Relaxed structures: BiSbSeTe2

One point defect at a time was put into BiSbSeTe2: Sb-on-Se antisite; Te interstitial. The perfect cell has 35 atoms. Its lattice was held, and the atoms relaxed.

BiSbSeTe2 (R3m), relaxed in PBE+D3(BJ) (Quantum ESPRESSO):
{"group": "R3m", "cell": {"a": 4.247, "c": 29.235}, "sites": [["Bi", "3a", 0, 0, 0.4015], ["Sb", "3a", 0, 0, 0.5953], ["Se", "3a", 0, 0, 0.2122], ["Te", "3a", 0, 0, 0.7962], ["Te", "3a", 0, 0, 0.9948]]}

A neutral Sb-on-Se antisite in BiSbSeTe2 (R3m), 35-atom cell, relaxed in PBE+D3(BJ) (Quantum ESPRESSO):
{"group": "R3", "cell": {"a": 11.237, "c": 29.235}, "sites": [["Bi", "3a", 0, 0, 0.4033], ["Bi", "9b", 0.0497, 0.8095, 0.0684], ["Bi", "9b", 0.1463, 0.4296, 0.4001], ["Sb", "3a", 0, 0, 0.2032], ["Sb", "3a", 0, 0, 0.597], ["Sb", "9b", 0.0482, 0.8072, 0.2598], ["Sb", "9b", 0.1393, 0.429, 0.5968], ["Se", "9b", 0.0459, 0.8093, 0.8792], ["Se", "9b", 0.1449, 0.4299, 0.2125], ["Te", "3a", 0, 0, 0.7964], ["Te", "3a", 0, 0, 0.9953], ["Te", "9b", 0.0482, 0.8092, 0.4636], ["Te", "9b", 0.0516, 0.8122, 0.663], ["Te", "9b", 0.1416, 0.4267, 0.7962], ["Te", "9b", 0.1447, 0.4309, 0.9953]]}

A neutral Te interstitial in BiSbSeTe2 (R3m), 35-atom cell, relaxed in PBE+D3(BJ) (Quantum ESPRESSO):
36
Lattice="-10.6181 -3.6782 0 8.4944 -7.3564 0 4.2472 4.9043 9.745" pbc="T T T"
Bi -4.183 -5.012 1.82
Bi -1.932 -1.207 1.843
Bi 4.118 -5.147 1.874
Bi 2.104 -1.274 1.938
Bi 2.056 -8.62 1.972
Bi -0.007 -4.922 2.126
Bi -2.153 -8.513 2.174
Te -4.069 -2.491 3.426
Te 4.27 -2.725 3.499
Te 6.299 -6.209 3.755
Te 0.032 -2.427 3.821
Te 2.112 1.173 3.814
Te 2.096 -6.225 3.857
Te -2.177 -6.035 3.904
Se -5.498 -2.189 5.978
Te 4.038 -0.832 5.952
Se -0.03 -7.331 6.22
Se -2.135 -3.729 6.239
Se 2.079 -3.705 6.223
Se 6.442 -3.731 6.216
Se -0.085 -0.127 6.225
Se -4.195 0.279 6.348
Sb -0.098 -4.924 7.623
Sb 0.008 2.348 7.65
Sb 4.277 -4.737 7.731
Sb 6.397 -1.381 7.725
Sb -2.233 -1.249 7.731
Sb 1.84 -1.377 7.809
Sb 4.134 2.837 7.944
Te 8.514 -2.658 9.543
Te -2.115 1.202 9.595
Te 2.184 1.159 9.565
Te 6.263 1.192 9.622
Te 2.214 -5.768 9.733
Te -0.179 -2.599 9.659
Te 4.207 -2.358 9.703
